Rh2NiZn3 (P-3m1)

The starting structure is a calculated one from the Alexandria database (agm005781466).

r2SCAN: meta-GGA DFT (our DFT code), gave the structure
HSE06: hybrid DFT (our DFT code), at the r2SCAN geometry
PBEsol: plane-wave DFT (our DFT code), relaxed for itself
MACE-MPA-0: machine-learned potential, relaxed for itself

Computing times, on virtual CPUs of a shared Intel Xeon server
Method | k-points | One run
r2SCAN (our DFT code) | 8×8×3 | 66 s on 1 CPU
r2SCAN (VASP) | 8×8×3 | not given
PBEsol (our DFT code) | 8×8×3 | 48 s on 1 CPU
r2SCAN+rVV10 (our DFT code) | 8×8×3 | 59 s on 1 CPU
HSE06 (our DFT code) | 8×8×3 | 82 s on 6 CPUs
HSE12s (our DFT code) | 8×8×3 | 1.8 min on 6 CPUs
MACE-MPA-0 | n/a | under 1 s on 1 CPU
One run is the wall time to compute the 12-atom cell from scratch, at fixed geometry with those k-points, plus any analysis of its bands, orbitals and charges, which differs between methods.

The properties listed below are for a state with no moment on Ni. HSE06 tends to make a metal's bands too wide and its moments too large, so a GGA is often nearer to measurement. The density of states is a broadened average over interpolated bands, and can be 20% or more from the value at the Fermi level itself.

The crystal is trigonal, P-3m1 (No. 164), with a = 4.165 Å, c = 10.200 Å. Its sites are Ni 2d (1/3, 2/3, 0.1647); Zn 2c (0, 0, 0.2468), 2d (1/3, 2/3, 0.4136), 2d (2/3, 1/3, 0.0820); Rh 1a (0, 0, 0), 1b (0, 0, 1/2), 2d (2/3, 1/3, 0.3284).

Formation energy (eV/atom): r2SCAN gives −0.392, PBEsol gives −0.353, MACE-MPA-0 gives −0.363
Volume per atom (Å³): r2SCAN gives 12.77, PBEsol gives 12.63, MACE-MPA-0 gives 13.33
Bulk modulus (GPa): PBEsol gives 192, MACE-MPA-0 gives 158
Density of states within 0.4 eV of E_F (states/eV per atom): r2SCAN gives 0.46, HSE06 gives 0.30, PBEsol gives 0.54
Shear modulus (GPa): PBEsol gives 74, MACE-MPA-0 gives 57
Debye temperature from elasticity (K): PBEsol gives 389, MACE-MPA-0 gives 344
Highest phonon at Γ (cm⁻¹): PBEsol gives 255, MACE-MPA-0 gives 220

It has no band gap in r2SCAN, and the states at the Fermi level are mainly Rh d and Ni d. It has none in HSE06 or HSE12s either.

At 0 K, PBEsol finds no imaginary vibration at the zone centre.